LiV8GaO16 (P-1)

The starting structure is that of LiCo4O8 (P-1), with Co replaced by V, and the Li on one of its sites replaced by Ga.

Method
VASP relaxed the atoms and the lattice in PBE+U, with PBE PAW potentials (Li_sv, O, V_pv, Ga_d), a 520 eV cutoff, Gaussian smearing of 0.05 eV, U = 3.25 eV on V d and 4×4×3 k-points along the computed cell's own vectors. r2SCAN was run once at that geometry, with no U, from the same starting spins. The spins are collinear and spin–orbit coupling is left out, so no moment has an orbital part. An atom's moment is the part within a sphere round it, so the atoms' moments needn't add up to the cell's. In a test, such moments on V to Ni lay typically 0.2 to 0.4 μB from measured ordered moments. In a test, a search of spin orders like the one below ended with antiparallel spins for three in four known antiferromagnets, and with parallel ones for seven in eight ferromagnets.

Computing times, on virtual CPUs of a shared Intel Xeon server
Method | k-points | Work | Runs | Total CPU time
PBE+U (VASP) | 4×4×3 | 1 cell of 26 atoms, relaxed | 11 | 18 h
r2SCAN (VASP) | 4×4×3 | 1 cell of 26 atoms, fixed geometry | 1 | 3.2 h
A total includes any relaxation, mostly from another method's geometry, and further runs for band edges, spin states, other properties or references, whose cells and meshes can differ.

The PBE+U formation energy is against the pure elements, each relaxed by the same method but with no U on V. It includes the fitted corrections of Wang et al. (2021) that the Materials Project uses: −0.687 eV for each O and −1.700 eV for each V. In a test on known compounds, such values lay typically 0.05 eV per atom from measured enthalpies, and over 0.18 in one case of ten. It doesn't show whether the crystal is stable against other compounds.

Structure
The crystal is triclinic, P-1 (No. 2), with a = 5.945 Å, b = 5.991 Å, c = 8.538 Å, α = 91.2°, β = 90.2°, γ = 90.2°. These and the sites are of the conventional cell, and the computed one has 26 atoms.

Element | Site | Position | Spin moment in PBE+U (μB) | Spin moment in r2SCAN (μB)
Li | 1g | 0, 1/2, 1/2 | 0.00 | 0.00
O | 2i | 0.9880, 0.0337, 0.2541 | 0.05 | −0.06
O | 2i | 0.4958, 0.4706, 0.2384 | −0.04 | 0.05
O | 2i | 0.2488, 0.2225, 0.4728 | 0.00 | 0.00
O | 2i | 0.2620, 0.2560, 0.0154 | 0.01 | 0.00
O | 2i | 0.4932, 0.0313, 0.2391 | 0.00 | 0.00
O | 2i | 0.0052, 0.5334, 0.7643 | −0.02 | 0.02
O | 2i | 0.7538, 0.2267, 0.4772 | 0.00 | 0.00
O | 2i | 0.7321, 0.2580, 0.0182 | 0.00 | −0.01
V | 2i | 0.7223, 0.2791, 0.2557 | 1.00 | −0.94
V | 2i | 0.2167, 0.2218, 0.2453 | −0.99 | 0.93
V | 1b | 0, 0, 1/2 | 1.85 | −1.74
V | 1e | 1/2, 1/2, 0 | −1.84 | 1.74
V | 1c | 0, 1/2, 0 | 1.87 | −1.80
V | 1f | 1/2, 0, 1/2 | −1.88 | 1.80
Ga | 1d | 1/2, 0, 0 | −0.02 | 0.02

Results
Property | Method and value
Net spin moment of the 26-atom cell | PBE+U gives 0.00 μB, r2SCAN gives 0.01 μB
Formation energy | PBE+U gives −2.369 eV/atom
Volume | PBE+U gives 11.69 Å³ per atom

In PBE+U the state given has antiparallel spins that cancel, and a gap at the computed k-points. Its spins started with sizes of 3 μB on V. The crystal was first relaxed from a start with parallel spins, and two other patterns of signs were then tried at that geometry. The lower lay 4 meV per atom of V below the first state, so it was relaxed in its turn and is the one given. The first had parallel spins, with a net moment of 12.00 μB for this cell. So small a difference leaves the true order open. The relaxation kept the symmetry of the atoms and their starting spins. Any distortions of under 0.02 Å were then averaged out.